TaSi3CGe3 (Cm)

TaSi3CGe3 was modelled from SnSi3CGe3 (Cm; itself made from SiGe by substitution) by replacing Sn by Ta.

How was it computed?
We optimised the atoms and lattice with plane-wave PBEsol in GPAW, keeping the symmetry. For comparison we relaxed it with the machine-learned potential PET-MAD-S 1.6.

Computing times, on virtual CPUs of a shared server
Method | k-points | One run
PBEsol (GPAW) | 8×8×7 | 3 min on 4 CPUs
PET-MAD-S 1.6 | n/a | under 1 s on 1 CPU
One run is the wall time to compute the 8-atom cell from scratch, at fixed geometry with those k-points, plus any analysis of its bands, orbitals and charges, which differs between methods.

A machine-learned potential finds that this structure, once disturbed, distorts and gains at least 58 meV per atom. The density of states is a broadened average over interpolated bands, and can be 20% or more from the value at the Fermi level itself. The formation energy's elemental references include diamond-cubic C.

Where are the atoms?
data_TaSi3CGe3
_symmetry_space_group_name_H-M 'Cm'
_symmetry_Int_Tables_number 8
_cell_length_a 7.741
_cell_length_b 7.042
_cell_length_c 6.571
_cell_angle_alpha 90
_cell_angle_beta 123.93
_cell_angle_gamma 90
loop_
_atom_site_label
_atom_site_fract_x
_atom_site_fract_y
_atom_site_fract_z
C1 0.1536 0 0.7745
Si1 0.2424 0.2207 0.9708
Si2 0.2149 0 0.531
Ge1 0.1193 0.2626 0.2337
Ge2 0.5831 0 0.7149
Ta1 0.825 0 0.5707

What does the calculation predict?
Method | Formation energy (eV/atom) | Volume per atom (Å³) | Bulk modulus (GPa) | Density of states at E_F (states/eV per atom)
PBEsol | 0.373 | 18.58 | n/a | 0.44
PET-MAD-S 1.6 | 0.355 | 18.87 | 94 | n/a

It has no band gap in PBEsol, and the states at the Fermi level are mainly Ta d. The tight-binding model GFN1-xTB disagrees on the density of states at E_F, giving 0.75 states/eV per atom.

What is known of its stability?
At 0 K, PET-MAD-S 1.6 finds no imaginary vibration in a supercell of 64 atoms. In PBEsol it is unstable against its elements.